Relaxed structures: Hf2Se3Te

One point defect at a time was put into Hf2Se3Te: Se vacancy (site 1 of 3); Se vacancy (site 2 of 3); O interstitial. The perfect cell has 24 atoms. Its lattice was held, and the atoms relaxed.

Hf2Se3Te (C2/m), relaxed in r2SCAN+D3(BJ):
{"group": "C2/m", "cell": {"a": 26.54, "b": 3.797, "c": 6.582, "beta": 104.15}, "sites": [["Hf", "2a", 0, 0, 0], ["Hf", "2d", 0, 0.5, 0.5], ["Hf", "4i", 0.2494, 0.5, 0.7498], ["Se", "4i", 0.0591, 0.5, 0.8906], ["Se", "4i", 0.1899, 0, 0.8593], ["Se", "4i", 0.1906, 0.5, 0.3564], ["Te", "4i", 0.0713, 0, 0.4041]]}

Hf2Se3Te (C2/m), relaxed in rVV10:
{"group": "C2/m", "cell": {"a": 26.54, "b": 3.836, "c": 6.648, "beta": 104.32}, "sites": [["Hf", "2a", 0, 0, 0], ["Hf", "2d", 0, 0.5, 0.5], ["Hf", "4i", 0.2492, 0.5, 0.7498], ["Se", "4i", 0.0605, 0.5, 0.8922], ["Se", "4i", 0.1884, 0, 0.8582], ["Se", "4i", 0.1894, 0.5, 0.3546], ["Te", "4i", 0.0726, 0, 0.4057]]}

A neutral Se vacancy (site 1 of 3) in Hf2Se3Te (C2/m), 24-atom cell, relaxed in r2SCAN+D3(BJ):
23
Lattice="0 7.5934 0 1.6348 -3.7967 -6.3761 -11.6587 -1.8983 -6.3382" pbc="T T T"
Se -8.85 -3.797 -11.309
Se -8.81 0 -11.273
Hf -10.793 0 -9.52
Se -5.845 -1.899 -9.405
Se -5.84 1.899 -9.406
Te -9.328 -1.898 -8.018
Hf -4.631 0 -7.952
Te -9.327 1.898 -8.018
Hf -4.629 3.797 -7.952
Se -3.403 -1.899 -6.515
Se -3.405 1.898 -6.514
Hf -11.61 1.933 -6.33
Hf -11.61 5.661 -6.33
Se -6.645 -0.003 -6.188
Se -6.645 3.799 -6.189
Hf -5.421 1.898 -4.753
Te -0.669 0.015 -4.713
Te -0.669 3.782 -4.712
Hf -5.413 5.696 -4.75
Se -4.207 0.003 -3.296
Se -4.209 3.793 -3.296
Hf 0.81 -1.898 -3.196
Se -1.2 5.695 -1.441

A neutral Se vacancy (site 1 of 3) in Hf2Se3Te (C2/m), 24-atom cell, relaxed in rVV10:
23
Lattice="0 7.672 0 1.6495 -3.836 -6.4401 -11.6408 -1.918 -6.3704" pbc="T T T"
Se -8.791 -3.836 -11.397
Se -8.738 0 -11.345
Hf -10.761 0 -9.601
Se -5.858 -1.919 -9.491
Se -5.853 1.919 -9.492
Te -9.284 -1.915 -8.066
Te -9.283 1.915 -8.066
Hf -4.615 0 -8.017
Hf -4.613 3.836 -8.017
Se -3.353 -1.918 -6.565
Se -3.357 1.918 -6.563
Hf -11.591 1.969 -6.35
Hf -11.592 5.703 -6.349
Se -6.661 -0.003 -6.234
Se -6.662 3.838 -6.236
Te -0.694 0.018 -4.766
Hf -5.404 1.917 -4.784
Te -0.694 3.819 -4.766
Hf -5.393 5.755 -4.78
Se -4.162 0.003 -3.306
Se -4.165 3.832 -3.306
Hf 0.803 -1.918 -3.232
Se -1.235 5.754 -1.459

A neutral Se vacancy (site 2 of 3) in Hf2Se3Te (C2/m), 24-atom cell, relaxed in r2SCAN+D3(BJ):
23
Lattice="0 7.5934 0 1.6348 -3.7967 -6.3761 -11.6587 -1.8983 -6.3382" pbc="T T T"
Hf -10.027 -1.898 -12.681
Se -8.836 -3.802 -11.236
Se -8.836 0.005 -11.237
Hf -10.847 0 -9.494
Se -5.806 -1.905 -9.438
Se -5.804 1.904 -9.438
Hf -4.594 -3.797 -7.986
Te -9.348 -1.899 -7.974
Hf -4.632 0 -8.009
Te -9.337 1.899 -7.981
Se -3.38 -1.88 -6.554
Se -3.381 1.88 -6.553
Hf 1.61 3.796 -6.345
Se -6.627 0 -6.233
Se -6.602 3.797 -6.23
Hf -5.425 -1.896 -4.797
Hf -5.426 1.897 -4.796
Te -0.691 0 -4.674
Te -0.716 3.797 -4.657
Se -4.181 0.001 -3.357
Hf 0.81 5.695 -3.157
Se -1.207 1.902 -1.415
Se -1.208 5.691 -1.414

A neutral Se vacancy (site 2 of 3) in Hf2Se3Te (C2/m), 24-atom cell, relaxed in rVV10:
23
Lattice="0 7.672 0 1.6495 -3.836 -6.4401 -11.6408 -1.918 -6.3704" pbc="T T T"
Hf -9.991 -1.917 -12.785
Se -8.768 -3.843 -11.321
Se -8.771 0.007 -11.322
Hf -10.82 -0.002 -9.567
Se -5.807 -1.913 -9.519
Se -5.805 1.912 -9.519
Hf -4.562 -3.836 -8.037
Te -9.293 -1.919 -8.028
Hf -4.629 -0.001 -8.04
Te -9.281 1.921 -8.033
Se -3.328 -1.899 -6.595
Se -3.329 1.898 -6.595
Hf 1.621 3.836 -6.414
Se -6.652 -0.001 -6.276
Se -6.611 3.836 -6.252
Hf -5.412 -1.889 -4.835
Hf -5.414 1.888 -4.835
Te -0.71 0.001 -4.729
Te -0.739 3.837 -4.712
Se -4.134 0 -3.359
Hf 0.817 5.754 -3.197
Se -1.236 1.924 -1.44
Se -1.237 5.749 -1.44

A neutral O interstitial in Hf2Se3Te (C2/m), 24-atom cell, relaxed in r2SCAN+D3(BJ):
25
Lattice="0 7.5934 0 1.6348 -3.7967 -6.3761 -11.6587 -1.8983 -6.3382" pbc="T T T"
Hf -9.991 -5.556 -12.647
Se -8.904 -3.624 -11.154
Se -8.708 0.253 -11.218
Se -5.974 -1.899 -9.459
Hf -10.805 0.201 -9.445
Se -6 1.895 -9.444
Hf -10.769 3.818 -9.286
Te -9.353 -1.744 -7.989
Hf -4.787 0.001 -7.993
Hf -4.794 3.781 -8.004
Te -9.411 2.011 -7.758
Se -3.613 -1.914 -6.591
Se -3.532 1.884 -6.553
Se -6.773 0.014 -6.211
Se -6.772 3.788 -6.21
Hf 1.337 0.21 -6.056
Te -1.04 -0.884 -4.765
Hf -5.53 1.9 -4.776
Te -0.844 3.938 -4.766
Hf -5.578 5.692 -4.784
O 0.196 1.168 -4.675
Se -4.353 -0.009 -3.325
Se -4.345 3.809 -3.326
Se -1.157 2.007 -1.452
Se -1.225 5.838 -1.337

A neutral O interstitial in Hf2Se3Te (C2/m), 24-atom cell, relaxed in rVV10:
25
Lattice="0 7.672 0 1.6495 -3.836 -6.4401 -11.6408 -1.918 -6.3704" pbc="T T T"
Hf -9.967 -5.639 -12.728
Se -8.638 0.256 -11.306
Se -8.851 -3.664 -11.24
Se -5.976 -1.92 -9.546
Hf -10.802 0.2 -9.479
Se -6.007 1.916 -9.528
Hf -10.746 3.843 -9.356
Hf -4.765 0.002 -8.053
Hf -4.773 3.819 -8.073
Te -9.312 -1.768 -8.043
Te -9.36 2.024 -7.803
Se -3.57 -1.935 -6.646
Se -3.472 1.901 -6.599
Se -6.779 0.016 -6.254
Se -6.776 3.825 -6.252
Hf 1.346 0.213 -6.129
Te -1.061 -0.857 -4.805
Hf -5.498 1.921 -4.801
Te -0.873 3.979 -4.814
Hf -5.559 5.749 -4.81
O 0.211 1.212 -4.736
Se -4.3 -0.009 -3.33
Se -4.293 3.85 -3.334
Se -1.208 2.023 -1.471
Se -1.265 5.895 -1.368
